Relaxed structures: LaCo

In LaCo, a fraction x of the Co atoms was replaced by Pd. Every composition used one cell of 8 atoms with 4 of these sites, and the atoms and the lattice relaxed.

LaCo (P21/m), relaxed in r2SCAN (our DFT code):
{"group": "P2_1/m", "cell": {"a": 3.954, "b": 3.86, "c": 6.352, "beta": 108.13}, "sites": [["Co", "2e", 0.4496, 0.25, 0.8993], ["La", "2e", 0.1345, 0.25, 0.2691]]}

LaCo (started in P21/m), relaxed in PBEsol (VASP) (doubtful: it relaxed to a cell whose proportions differ from the given one's by over 8%):
{"group": "Cmcm", "cell": {"a": 3.849, "b": 11.449, "c": 3.807}, "sites": [["Co", "4c", 0, 0.4364, 0.25], ["La", "4c", 0, 0.1375, 0.25]]}

LaCo (P21/m), relaxed in BEEF-vdW (VASP):
{"group": "P2_1/m", "cell": {"a": 3.985, "b": 3.946, "c": 6.119, "beta": 108.97}, "sites": [["Co", "2e", 0.4386, 0.25, 0.8772], ["La", "2e", 0.1394, 0.25, 0.2767]]}

LaCo (P21/m), relaxed in LDA (our DFT code):
{"group": "P2_1/m", "cell": {"a": 3.748, "b": 3.734, "c": 5.972, "beta": 108.28}, "sites": [["Co", "2e", 0.4291, 0.75, 0.858], ["La", "2e", 0.1367, 0.75, 0.2731]]}

LaCo (P21/m), relaxed in HSEsol (our DFT code):
{"group": "P2_1/m", "cell": {"a": 3.858, "b": 3.757, "c": 6.421, "beta": 107.46}, "sites": [["Co", "2e", 0.4476, 0.75, 0.8953], ["La", "2e", 0.1334, 0.75, 0.2667]]}

LaCo (P21/m), relaxed in HSE06 (our DFT code):
{"group": "P2_1/m", "cell": {"a": 3.917, "b": 3.791, "c": 6.566, "beta": 107.32}, "sites": [["Co", "2e", 0.4488, 0.75, 0.8977], ["La", "2e", 0.1326, 0.75, 0.2652]]}

LaPd (P21/m), relaxed in BEEF-vdW (VASP):
{"group": "P2_1/m", "cell": {"a": 3.993, "b": 4.731, "c": 5.959, "beta": 109.53}, "sites": [["La", "2e", 0.1329, 0.75, 0.268], ["Pd", "2e", 0.4105, 0.75, 0.8202]]}

LaPd (P21/m), relaxed in LDA (our DFT code):
{"group": "P2_1/m", "cell": {"a": 3.891, "b": 4.519, "c": 5.748, "beta": 109.75}, "sites": [["La", "2e", 0.135, 0.75, 0.2702], ["Pd", "2e", 0.4121, 0.75, 0.8242]]}

LaPd (P21/m), relaxed in HSEsol (our DFT code):
{"group": "P2_1/m", "cell": {"a": 3.92, "b": 4.664, "c": 5.787, "beta": 109.76}, "sites": [["La", "2e", 0.1343, 0.25, 0.2693], ["Pd", "2e", 0.4139, 0.25, 0.827]]}

LaPd (P21/m), relaxed in vdW-DF-C09 (SIESTA):
{"group": "P2_1/m", "cell": {"a": 3.901, "b": 4.573, "c": 5.837, "beta": 109.46}, "sites": [["La", "2e", 0.1355, 0.75, 0.2714], ["Pd", "2e", 0.4125, 0.75, 0.8248]]}
